Tetragonal Mg2Y2AgAu3 from first principles

Mg2Y2AgAu3 was built from MgYAu2 (P4/mmm) by replacing 25% of the Au by Ag in an ordered pattern.

Method
r2SCAN: meta-GGA DFT, gave the structure
HSE06: hybrid DFT, relaxed for itself
PBEsol: plane-wave DFT, relaxed for itself
PET-OMAD-S: machine-learned potential, relaxed for itself

Computing times, on virtual CPUs of a shared AMD EPYC server
Method | k-points | One run
r2SCAN | 7×7×7 | 1.7 min on 1 CPU
PBEsol | 7×7×7 | 55 s on 1 CPU
HSE06 | 6×6×6 | 57 s on 6 CPUs
PET-OMAD-S | n/a | under 1 s on 1 CPU
One run is the wall time to compute the 8-atom cell from scratch, at fixed geometry with those k-points, plus any analysis of its bands, orbitals and charges, which differs between methods.

HSE06 tends to make a metal's bands too wide and its moments too large, so a GGA is often nearer to measurement. The density of states is a broadened average over interpolated bands, and can be 20% or more from the value at the Fermi level itself.

Structure
{"space_group": "I4mm (No. 107)", "abc_angstrom": [4.868, 4.868, 13.868], "angles": [90, 90, 90], "sites": [["Mg", "4b", 0, 0.5, 0.2506], ["Y", "4b", 0, 0.5, 0.4975], ["Ag", "2a", 0, 0, 0.1408], ["Au", "2a", 0, 0, 0.6315], ["Au", "2a", 0, 0, 0.3625], ["Au", "2a", 0, 0, 0.8691]]}

Stability
At 0 K, r2SCAN finds no imaginary vibration at the zone centre. Its r2SCAN energy of mixing from MgYAu2 and MgYAg2 in the P4/mmm structure is −7 meV/atom.

Properties
Formation energy (eV/atom): r2SCAN gives −0.644, HSE06 gives −0.626, PBEsol gives −0.622, PET-OMAD-S gives −0.626
Volume per atom (Å³): r2SCAN gives 20.54, HSE06 gives 20.84, PBEsol gives 20.07, PET-OMAD-S gives 20.00
Bulk modulus (GPa): HSE06 gives 74, PBEsol gives 83, PET-OMAD-S gives 77
Density of states within 0.4 eV of E_F (states/eV per atom): r2SCAN gives 0.48, HSE06 gives 0.43, PBEsol gives 0.53
Shear modulus (GPa): PBEsol gives 32, PET-OMAD-S gives 30
Debye temperature from elasticity (K): PBEsol gives 226, PET-OMAD-S gives 216

It has no band gap in r2SCAN. It has none in HSE06 either.